Relaxed structures: TaNbC2

Films of TaNbC2 with (100) faces were cut to different thicknesses. Each has the bulk's composition, and bare surfaces. Indices refer to the conventional cell of the ordered crystal (P4/nmm). On the cubic axes of the simpler crystal in which Nb and Ta aren't told apart, (100) is of the type {110}. The in-plane lattice was held at the bulk's, and all atoms relaxed.

The (100) surface of TaNbC2 (P4/nmm), 4.7 Å film, relaxed in r2SCAN:
12
Lattice="3.1653 0 0 0 8.9267 0 0 0 16.1436" pbc="T T F"
C 1.583 3.371 6.499
C 1.583 7.787 6.477
Nb 1.583 1.111 6.667
Ta 1.583 5.582 6.671
C 0 1.122 8.072
Ta 0 3.342 8.072
C 0 5.574 8.072
Nb 0 7.817 8.072
Nb 1.583 1.111 9.476
Ta 1.583 5.582 9.473
C 1.583 3.371 9.645
C 1.583 7.787 9.667

The (100) surface of TaNbC2 (P4/nmm), 4.7 Å film, relaxed in PBEsol:
12
Lattice="3.1461 0 0 0 8.8729 0 0 0 16.1436" pbc="T T F"
C 1.573 3.345 6.502
C 1.573 7.747 6.488
Nb 1.573 1.106 6.669
Ta 1.573 5.547 6.665
C 0 1.113 8.072
Ta 0 3.322 8.072
C 0 5.542 8.072
Nb 0 7.769 8.072
Nb 1.573 1.106 9.475
Ta 1.573 5.547 9.478
C 1.573 3.345 9.641
C 1.573 7.747 9.655

The (100) surface of TaNbC2 (P4/nmm), 6.3 Å film, relaxed in r2SCAN:
16
Lattice="3.1653 0 0 0 8.9267 0 0 0 17.7155" pbc="T T F"
C 1.583 3.406 6.503
C 1.583 7.782 6.503
Nb 1.583 1.064 6.633
Ta 1.583 5.61 6.71
Ta 0 3.328 7.914
C 0 1.119 7.978
Nb 0 7.828 8.045
C 0 5.576 8.055
Nb 1.583 1.098 9.67
C 1.583 3.35 9.66
C 1.583 7.808 9.737
Ta 1.583 5.599 9.801
Ta 0 3.317 11.005
Nb 0 7.862 11.082
C 0 1.145 11.212
C 0 5.52 11.212

The (100) surface of TaNbC2 (P4/nmm), 6.3 Å film, relaxed in PBEsol:
16
Lattice="3.1461 0 0 0 8.8729 0 0 0 17.7155" pbc="T T F"
C 1.573 3.364 6.504
C 1.573 7.74 6.507
Nb 1.573 1.081 6.659
Ta 1.573 5.562 6.709
C 0 1.112 8.012
Ta 0 3.312 7.955
Nb 0 7.777 8.033
C 0 5.542 8.069
C 1.573 3.331 9.646
Nb 1.573 1.096 9.683
C 1.573 7.761 9.704
Ta 1.573 5.561 9.761
Ta 0 3.311 11.006
Nb 0 7.792 11.056
C 0 1.133 11.208
C 0 5.509 11.211

The (100) surface of TaNbC2 (P4/nmm), 7.9 Å film, relaxed in r2SCAN:
20
Lattice="3.1653 0 0 0 8.9267 0 0 0 19.2873" pbc="T T F"
C 1.583 3.388 6.504
C 1.583 7.77 6.472
Nb 1.583 1.11 6.669
Ta 1.583 5.581 6.705
C 0 1.124 8.025
Ta 0 3.324 7.967
Nb 0 7.835 7.953
C 0 5.573 8.06
Nb 1.583 1.1 9.644
C 1.583 3.365 9.644
Ta 1.583 5.597 9.644
C 1.583 7.795 9.644
C 0 5.573 11.227
C 0 1.124 11.263
Ta 0 3.324 11.321
Nb 0 7.835 11.334
Nb 1.583 1.11 12.618
Ta 1.583 5.581 12.583
C 1.583 3.388 12.783
C 1.583 7.77 12.815

The (100) surface of TaNbC2 (P4/nmm), 7.9 Å film, relaxed in PBEsol:
20
Lattice="3.1461 0 0 0 8.8729 0 0 0 19.2873" pbc="T T F"
C 1.573 3.356 6.508
C 1.573 7.735 6.485
Nb 1.573 1.104 6.689
Ta 1.573 5.548 6.711
C 0 1.115 8.044
Ta 0 3.309 7.987
Nb 0 7.783 7.985
C 0 5.541 8.071
Nb 1.573 1.099 9.644
C 1.573 3.341 9.644
Ta 1.573 5.556 9.644
C 1.573 7.752 9.644
C 0 1.115 11.243
C 0 5.541 11.216
Ta 0 3.309 11.3
Nb 0 7.783 11.302
Nb 1.573 1.104 12.598
Ta 1.573 5.548 12.577
C 1.573 3.356 12.779
C 1.573 7.735 12.803

The (100) surface of TaNbC2 (P4/nmm), 9.4 Å film, relaxed in r2SCAN:
24
Lattice="3.1653 0 0 0 8.9267 0 0 0 20.8591" pbc="T T F"
C 1.583 3.389 6.498
C 1.583 7.77 6.468
Nb 1.583 1.11 6.641
Ta 1.583 5.579 6.686
C 0 1.123 8
Ta 0 3.326 7.962
Nb 0 7.832 7.952
C 0 5.572 8.062
Nb 1.583 1.09 9.592
C 1.583 3.361 9.646
Ta 1.583 5.606 9.633
C 1.583 7.797 9.66
C 0 1.13 11.199
Ta 0 3.321 11.226
C 0 5.565 11.213
Nb 0 7.836 11.267
C 1.583 3.354 12.797
Nb 1.583 1.094 12.907
Ta 1.583 5.601 12.897
C 1.583 7.803 12.859
Ta 0 3.347 14.173
Nb 0 7.817 14.219
C 0 1.157 14.391
C 0 5.538 14.361

The (100) surface of TaNbC2 (P4/nmm), 9.4 Å film, relaxed in PBEsol:
24
Lattice="3.1461 0 0 0 8.8729 0 0 0 20.8591" pbc="T T F"
C 1.573 3.359 6.502
C 1.573 7.733 6.483
Nb 1.573 1.105 6.666
Ta 1.573 5.546 6.698
C 0 1.114 8.027
Ta 0 3.31 7.993
Nb 0 7.782 7.989
C 0 5.541 8.075
Nb 1.573 1.091 9.605
C 1.573 3.338 9.645
Ta 1.573 5.565 9.637
C 1.573 7.753 9.658
C 0 1.119 11.202
Ta 0 3.308 11.222
C 0 5.535 11.214
Nb 0 7.782 11.254
C 1.573 3.332 12.784
C 1.573 7.759 12.832
Nb 1.573 1.091 12.87
Ta 1.573 5.563 12.867
Ta 0 3.327 14.161
Nb 0 7.768 14.193
C 0 1.14 14.376
C 0 5.514 14.358
